Relaxed structures: NbSe2

Sheets with different numbers of (0001) layers were taken from layered NbSe2, stacked as in the bulk. Each sheet stands free in vacuum, and its atoms and in-plane lattice relaxed.

NbSe2 (P-6m2), relaxed in PBE+D3(BJ) (VASP):
{"group": "P-6m2", "cell": {"a": 3.424, "c": 24.492}, "sites": [["Nb", "1a", 0, 0, 0], ["Nb", "1d", "1/3", "2/3", 0.5], ["Nb", "2g", 0, 0, 0.2473], ["Se", "2g", 0, 0, 0.4314], ["Se", "2h", "1/3", "2/3", 0.0685], ["Se", "2i", "2/3", "1/3", 0.1791], ["Se", "2i", "2/3", "1/3", 0.3162]]}

A sheet of NbSe2 (P-6m2), 1 layer, relaxed in PBE+D3(BJ) (VASP):
3
Lattice="3.4333 0 0 -1.7166 2.9733 0 0 0 16.3556" pbc="T T F"
Se 1.717 0.991 6.493
Nb 0 0 8.178
Se 1.717 0.991 9.863

A sheet of NbSe2 (P-6m2), 2 layers, relaxed in PBE+D3(BJ) (VASP):
6
Lattice="3.4261 0 0 -1.7131 2.9671 0 0 0 22.4298" pbc="T T F"
Se 1.713 0.989 6.458
Nb 0 0 8.157
Se 1.713 0.989 9.827
Se 0 1.978 12.599
Nb 0 0 14.269
Se 0 1.978 15.968

A sheet of NbSe2 (P-6m2), 3 layers, relaxed in PBE+D3(BJ) (VASP):
9
Lattice="3.4237 0 0 -1.7118 2.965 0 0 0 28.6132" pbc="T T F"
Se 1.712 0.988 6.435
Nb 0 0 8.137
Se 1.712 0.988 9.807
Se 0 1.977 12.568
Nb 0 0 14.239
Se 0 1.977 15.929
Se 0 0 18.803
Nb 1.712 0.988 20.479
Se 0 0 22.178

A sheet of NbSe2 (P-6m2), 5 layers, relaxed in PBE+D3(BJ) (VASP):
15
Lattice="3.4216 0 0 -1.7108 2.9632 0 0 0 40.8653" pbc="T T F"
Se 1.711 0.988 6.398
Nb 0 0 8.102
Se 1.711 0.988 9.772
Se 0 1.975 12.527
Nb 0 0 14.201
Se 0 1.975 15.89
Se 0 0 18.748
Nb 1.711 0.988 20.433
Se 0 0 22.117
Se 0 1.975 24.975
Nb 0 0 26.664
Se 0 1.975 28.338
Se 1.711 0.988 31.093
Nb 0 0 32.763
Se 1.711 0.988 34.468
